Relaxed structures: ZnInAlO4

One point defect at a time was put into ZnInAlO4: Zn-on-Al antisite; Zn vacancy; In vacancy. The perfect cell has 28 atoms. Its lattice was held, and the atoms relaxed.

A neutral Zn-on-Al antisite in ZnInAlO4 (Imma), 28-atom cell, spin-polarized, relaxed in PBEsol (VASP):
{"group": "P2/m", "cell": {"a": 5.916, "b": 6.119, "c": 8.589, "beta": 90.0}, "sites": [["Al", "1a", 0, 0, 0], ["Al", "1d", 0.5, 0, 0], ["Al", "1f", 0, 0.5, 0.5], ["In", "4o", 0.2505, 0.2499, 0.2504], ["O", "2m", 0.0034, 0, 0.2207], ["O", "2m", 0.4993, 0, 0.2235], ["O", "2n", 0.0024, 0.5, 0.2751], ["O", "2n", 0.4963, 0.5, 0.2619], ["O", "4o", 0.2328, 0.2742, 0.5007], ["O", "4o", 0.2494, 0.214, 0.9993], ["Zn", "1h", 0.5, 0.5, 0.5], ["Zn", "2m", 0.2458, 0, 0.6285], ["Zn", "2n", 0.2459, 0.5, 0.8785]]}

A neutral Zn vacancy in ZnInAlO4 (Imma), 28-atom cell, spin-polarized, relaxed in PBEsol (VASP):
27
Lattice="-5.9161 0 0 0 -6.119 0 0 0 8.5892" pbc="T T T"
O -4.419 -1.53 0.192
O -1.497 -1.53 0.192
Zn -2.958 -4.589 1.073
O -2.958 -2.85 2.131
O 0 -2.637 2.098
Al -4.366 -1.53 2.122
Al -1.55 -1.53 2.122
O 0 -0.423 2.098
O -2.958 -0.209 2.131
O -4.392 -1.53 4.06
O -1.524 -1.53 4.06
In -2.958 -6.101 4.307
In -2.958 -3.078 4.307
O -4.387 -4.589 4.603
O -1.529 -4.589 4.603
Zn 0 -1.53 5.308
O 0 -5.912 6.438
O 0 -3.266 6.438
O -2.958 -5.914 6.495
Al -4.427 -4.589 6.464
Al -1.489 -4.589 6.464
O -2.958 -3.265 6.495
Zn -2.958 -1.53 7.485
O -4.466 -4.589 8.387
O -1.45 -4.589 8.387
In 0 -3.038 8.573
In 0 -0.021 8.573

A neutral In vacancy in ZnInAlO4 (Imma), 28-atom cell, spin-polarized, relaxed in PBEsol (VASP):
{"group": "P2/m", "cell": {"a": 6.119, "b": 5.916, "c": 8.589, "beta": 90.0}, "sites": [["Al", "4o", 0.2579, 0.2456, 0.246], ["In", "1a", 0, 0, 0], ["In", "1f", 0, 0.5, 0.5], ["In", "1h", 0.5, 0.5, 0.5], ["O", "2m", 0.0349, 0, 0.2509], ["O", "2m", 0.4607, 0, 0.2613], ["O", "2n", 0.0343, 0.5, 0.2492], ["O", "2n", 0.4672, 0.5, 0.2497], ["O", "4o", 0.2451, 0.2527, 0.0296], ["O", "4o", 0.25, 0.2511, 0.4733], ["Zn", "2m", 0.2492, 0, 0.6294], ["Zn", "2n", 0.2593, 0.5, 0.8813]]}
